Relaxed structures: TiIrPt

Films of TiIrPt were cut with (10-10) or (11-20) faces. Each has the bulk's composition, and bare surfaces. The in-plane lattice was held at the bulk's, and all atoms relaxed.

TiIrPt (P63/mmc), relaxed in PBEsol:
{"group": "P6_3/mmc", "cell": {"a": 4.339, "c": 5.407}, "sites": [["Ir", "2a", 0, 0, 0], ["Pt", "2d", "1/3", "2/3", 0.75], ["Ti", "2c", "1/3", "2/3", 0.25]]}

The (10-10) surface of TiIrPt (P63/mmc), 11.3 Å film, relaxed in r2SCAN:
18
Lattice="4.3613 0 0 0 5.4383 0 0 0 23.0201" pbc="T T F"
Ti 0 1.36 6.584
Pt 0 4.079 6.653
Ir 2.181 0.007 7.643
Ir 2.181 2.713 7.643
Pt 0 1.36 8.976
Ti 0 4.079 9.059
Ti 2.181 1.36 10.166
Pt 2.181 4.079 10.348
Ir 0 0 11.51
Ir 0 2.719 11.51
Pt 2.181 1.36 12.672
Ti 2.181 4.079 12.854
Ti 0 1.36 13.961
Pt 0 4.079 14.044
Ir 2.181 2.726 15.377
Ir 2.181 5.432 15.377
Pt 0 1.36 16.367
Ti 0 4.079 16.437

The (10-10) surface of TiIrPt (P63/mmc), 11.3 Å film, relaxed in PBEsol:
18
Lattice="4.339 0 0 0 5.4068 0 0 0 23.0201" pbc="T T F"
Ti 0 1.352 6.601
Pt 0 4.055 6.667
Ir 2.17 0.005 7.678
Ir 2.17 2.699 7.678
Pt 0 1.352 8.99
Ti 0 4.055 9.062
Ti 2.17 1.352 10.187
Pt 2.17 4.055 10.338
Ir 0 0 11.51
Ir 0 2.703 11.51
Pt 2.17 1.352 12.682
Ti 2.17 4.055 12.833
Ti 0 1.352 13.959
Pt 0 4.055 14.03
Ir 2.17 2.708 15.343
Ir 2.17 5.402 15.343
Pt 0 1.352 16.354
Ti 0 4.055 16.419

The (11-20) surface of TiIrPt (P63/mmc), 8.7 Å film, relaxed in r2SCAN:
24
Lattice="5.4383 0 0 0 7.554 0 0 0 19.5083" pbc="T T F"
Pt 1.36 1.311 6.396
Pt 4.079 6.243 6.396
Ir 0 3.777 6.484
Ir 2.719 3.777 6.484
Ti 4.079 1.399 6.627
Ti 1.36 6.155 6.627
Ti 1.36 2.727 8.405
Ti 4.079 4.827 8.405
Ir 0 0 8.475
Ir 2.719 0 8.475
Pt 4.079 2.362 8.987
Pt 1.36 5.192 8.987
Pt 1.36 1.415 10.522
Pt 4.079 6.139 10.522
Ir 0 3.777 11.033
Ir 2.719 3.777 11.033
Ti 4.079 1.05 11.103
Ti 1.36 6.504 11.103
Ti 1.36 2.378 12.881
Ti 4.079 5.176 12.881
Ir 0 0 13.024
Ir 2.719 0 13.024
Pt 4.079 2.466 13.112
Pt 1.36 5.088 13.112

The (11-20) surface of TiIrPt (P63/mmc), 8.7 Å film, relaxed in PBEsol:
24
Lattice="5.4068 0 0 0 7.5154 0 0 0 19.5083" pbc="T T F"
Pt 1.352 1.338 6.458
Pt 4.055 6.178 6.458
Ti 4.055 1.349 6.579
Ir 0 3.758 6.632
Ir 2.703 3.758 6.632
Ti 1.352 6.166 6.579
Ir 0 0 8.525
Ir 2.703 0 8.525
Ti 1.352 2.614 8.544
Ti 4.055 4.901 8.544
Pt 4.055 2.414 8.848
Pt 1.352 5.101 8.848
Pt 1.352 1.344 10.661
Pt 4.055 6.172 10.661
Ti 4.055 1.144 10.964
Ir 0 3.758 10.983
Ir 2.703 3.758 10.983
Ti 1.352 6.372 10.964
Ir 0 0 12.876
Ir 2.703 0 12.876
Ti 1.352 2.408 12.93
Ti 4.055 5.107 12.93
Pt 4.055 2.42 13.051
Pt 1.352 5.095 13.051
